Relaxed structures: CsLi2H6N3

The amount of Cd in CsLi2H6N3 was varied, by putting it in place of one Li atom in cells of 48 and 24 atoms. In each cell the atoms and the lattice relaxed.

CsLi2H6N3 (Cmcm), relaxed in r2SCAN (VASP):
{"group": "Cmcm", "cell": {"a": 8.687, "b": 11.107, "c": 5.368}, "sites": [["Cs", "4c", 0, 0.2061, 0.75], ["H", "8g", 0.0909, 0.3455, 0.25], ["H", "8g", 0.1198, 0.0596, 0.25], ["H", "8g", 0.2036, 0.1864, 0.25], ["Li", "8e", 0.1436, 0.5, 0], ["N", "4c", 0, 0.4042, 0.25], ["N", "8g", 0.2277, 0.0965, 0.25]]}

CsLi2H6N3 (Cmcm), relaxed in PBEsol (VASP):
{"group": "Cmcm", "cell": {"a": 8.621, "b": 10.975, "c": 5.367}, "sites": [["Cs", "4c", 0, 0.2105, 0.75], ["H", "8g", 0.0925, 0.3431, 0.25], ["H", "8g", 0.1169, 0.0603, 0.25], ["H", "8g", 0.2018, 0.19, 0.25], ["Li", "8e", 0.1444, 0.5, 0], ["N", "4c", 0, 0.4031, 0.25], ["N", "8g", 0.2265, 0.0982, 0.25]]}

Cd substituting for Li in CsLi2H6N3 (Cmcm), 12.5% Cd, relaxed in r2SCAN (VASP):
{"group": "C2", "cell": {"a": 15.904, "b": 8.843, "c": 11.019, "beta": 133.73}, "sites": [["Cd", "2a", 0, 0.6684, 0], ["Cs", "4c", 0.1977, 0.004, 0.8155], ["Cs", "4c", 0.2178, 0.0069, 0.3351], ["H", "4c", 0.055, 0.8678, 0.4064], ["H", "4c", 0.0627, 0.1191, 0.4498], ["H", "4c", 0.0638, 0.8808, 0.9047], ["H", "4c", 0.0646, 0.129, 0.9572], ["H", "4c", 0.1442, 0.4102, 0.2406], ["H", "4c", 0.1449, 0.4035, 0.7639], ["H", "4c", 0.1535, 0.5808, 0.789], ["H", "4c", 0.1617, 0.5743, 0.3131], ["H", "4c", 0.1766, 0.2129, 0.5327], ["H", "4c", 0.1799, 0.7985, 0.5564], ["H", "4c", 0.1804, 0.2188, 0.0392], ["H", "4c", 0.1829, 0.7976, 0.0572], ["Li", "2a", 0, 0.3523, 0], ["Li", "2b", 0, 0.3599, 0.5], ["Li", "2b", 0, 0.6468, 0.5], ["Li", "4c", 0.0001, 0.3465, 0.2508], ["Li", "4c", 0.0009, 0.6326, 0.741], ["N", "4c", 0.0918, 0.2283, 0.4735], ["N", "4c", 0.0926, 0.4972, 0.7165], ["N", "4c", 0.0947, 0.7666, 0.4644], ["N", "4c", 0.0962, 0.2372, 0.9807], ["N", "4c", 0.0971, 0.4984, 0.229], ["N", "4c", 0.1012, 0.7755, 0.943]]}

Cd substituting for Li in CsLi2H6N3 (Cmcm), 12.5% Cd, relaxed in PBEsol (VASP):
{"group": "C2", "cell": {"a": 15.778, "b": 8.755, "c": 10.967, "beta": 133.85}, "sites": [["Cd", "2a", 0, 0.665, 0], ["Cs", "4c", 0.1969, 0.0037, 0.8148], ["Cs", "4c", 0.2224, 0.0039, 0.3378], ["H", "4c", 0.0585, 0.8712, 0.4059], ["H", "4c", 0.0624, 0.8864, 0.9076], ["H", "4c", 0.0638, 0.1144, 0.4495], ["H", "4c", 0.0671, 0.1265, 0.9598], ["H", "4c", 0.1464, 0.4019, 0.767], ["H", "4c", 0.1466, 0.4101, 0.2383], ["H", "4c", 0.1553, 0.5829, 0.7925], ["H", "4c", 0.1654, 0.5755, 0.3168], ["H", "4c", 0.1788, 0.2112, 0.531], ["H", "4c", 0.1833, 0.7977, 0.0584], ["H", "4c", 0.1847, 0.7996, 0.562], ["H", "4c", 0.185, 0.2182, 0.0441], ["Li", "2a", 0, 0.3498, 0], ["Li", "2b", 0, 0.3577, 0.5], ["Li", "2b", 0, 0.6492, 0.5], ["Li", "4c", 0.0001, 0.3464, 0.7502], ["Li", "4c", 0.0008, 0.634, 0.2604], ["N", "4c", 0.0933, 0.4978, 0.7175], ["N", "4c", 0.0933, 0.2259, 0.4752], ["N", "4c", 0.0977, 0.7683, 0.4673], ["N", "4c", 0.0988, 0.778, 0.9435], ["N", "4c", 0.0991, 0.2366, 0.9842], ["N", "4c", 0.0992, 0.4989, 0.2301]]}

Cd substituting for Li in CsLi2H6N3 (Cmcm), 25% Cd, relaxed in r2SCAN (VASP):
24
Lattice="0 0.0277 5.6066 4.4946 -5.8932 -0.0277 4.4946 5.8932 0.0277" pbc="T T T"
Li 3.396 0 0
Li 5.93 0 0
H 1.216 0.717 0.896
N 2.107 1.223 0.973
H 3.858 -1.829 1.117
H 6.984 2.076 1.248
N 4.533 -1.095 1.35
H 1.808 2.115 1.38
Cs 4.371 3.447 1.424
N 6.869 1.096 1.515
H 7.841 0.796 1.646
H 5.308 -1.647 1.739
Cd 2.943 0.014 2.803
Li 5.81 0.014 2.803
H 5.308 1.675 3.868
H 7.841 -0.768 3.961
N 6.869 -1.068 4.091
Cs 4.371 -3.419 4.183
H 1.808 -2.088 4.227
N 4.533 1.123 4.257
H 6.984 -2.048 4.359
H 3.858 1.857 4.49
N 2.107 -1.195 4.633
H 1.216 -0.69 4.711

Cd substituting for Li in CsLi2H6N3 (Cmcm), 25% Cd, relaxed in PBEsol (VASP):
24
Lattice="0 0.0149 5.5859 4.4635 -5.8531 -0.0144 4.4635 5.8531 0.0144" pbc="T T T"
Li 3.358 0 0
Li 5.886 0 0
H 1.179 0.695 0.938
N 2.087 1.185 1.044
H 3.813 -1.853 1.101
H 6.933 2.098 1.232
N 4.489 -1.107 1.341
H 1.799 2.1 1.433
Cs 4.364 3.399 1.419
N 6.818 1.112 1.514
H 7.8 0.801 1.622
H 5.269 -1.657 1.75
Cd 2.981 0.007 2.793
Li 5.798 0.007 2.793
H 5.269 1.672 3.836
H 7.8 -0.786 3.964
N 6.818 -1.097 4.072
Cs 4.364 -3.384 4.167
H 1.799 -2.085 4.153
N 4.489 1.122 4.245
H 6.933 -2.083 4.354
N 2.087 -1.17 4.542
H 3.813 1.868 4.485
H 1.179 -0.68 4.648
